SrMgCu2Ga2 (P-3m1)

SrMgCu2Ga2 was modelled from SrMgAu2Ga2 (P-3m1) by replacing Au by Cu.

Method
We optimised the atoms and lattice with plane-wave r2SCAN, keeping the symmetry. For comparison we relaxed it with the hybrid HSE06.

Computing times, on virtual CPUs of a shared AMD EPYC server
Method | k-points | One run
r2SCAN | 9×9×5 | 32 s on 1 CPU
r2SCAN+SOC | 9×9×5 | 82 s on 1 CPU
HSE06 | 7×7×4 | 66 s on 2 CPUs
One run is the wall time to compute the 6-atom cell from scratch, at fixed geometry with those k-points, plus any analysis of its bands, orbitals and charges, which differs between methods.

The plasma energy is the unscreened one, from the bands' slopes on the Fermi surface, which was sampled on a fine grid of its own, and not on the k-mesh. It is not the plasmon's energy, which is shifted by transitions between bands. Among metals that have been measured, Drude fits to optical data mostly come within 10% of such values for simple and noble metals. They are up to about 40% lower for transition metals and their compounds, and lower still for strongly correlated ones. The mean over directions is a root mean square, and can be far from the value in any one direction: here the values in the basal plane and along c differ by a factor of up to 3.8. The resistivity is only the part that phonons cause in a perfect, ordered crystal, by the Boltzmann equation with harmonic phonons and no thermal expansion. In tests, half of 74 compounds measured 1.1 to 2 times r2SCAN's value, or 1.2 to 2.1 times PBEsol's, in part from their defects. A quarter measured more, carbides often several times as much, and a few about a third less than was computed. The mean over directions is the inverse of the mean conductivity, and is near a polycrystal's value. HSE06 tends to make a metal's bands too wide and its moments too large, so a GGA is often nearer to measurement.

Structure
The crystal is trigonal (P-3m1). Its primitive cell in fractional coordinates:
a, b, c = 4.299, 4.299, 7.321 Å; α, β, γ = 90°, 90°, 120°
Mg 0 0 0.5
Ga 0.3333 0.6667 0.6928
Ga 0.6667 0.3333 0.3072
Sr 0 0 0
Cu 0.3333 0.6667 0.3389
Cu 0.6667 0.3333 0.6611

Properties
Formation energy (eV/atom): r2SCAN gives −0.331, HSE06 gives −0.304
Volume per atom (Å³): r2SCAN gives 19.53, HSE06 gives 20.04
Resistivity from phonons at 300 K (mean over directions), in μΩ cm: r2SCAN gives 11.6
Drude plasma energy (mean over directions), in eV: r2SCAN gives 5.35

It has no band gap in r2SCAN. It has none in HSE06 either.

Stability
At 0 K, r2SCAN finds no imaginary vibration in a supercell of 192 atoms.